Relaxed structures: TiAl

In TiAl, every Ti atom was replaced by Nb, Ta or W. Each began in the structure of TiAl, and the atoms and the lattice relaxed within its symmetry.

WAl (R-3m), unstable to distortion according to a learned potential, relaxed in PBE (VASP):
{"group": "R-3m", "cell": {"a": 2.835, "c": 13.587}, "sites": [["Al", "3b", 0, 0, 0.5], ["W", "3a", 0, 0, 0]]}

WAl (R-3m), held on the lattice of TiAl, relaxed in PBE (VASP):
{"group": "R-3m", "cell": {"a": 2.881, "c": 14.003}, "sites": [["Al", "3b", 0, 0, 0.5], ["W", "3a", 0, 0, 0]]}
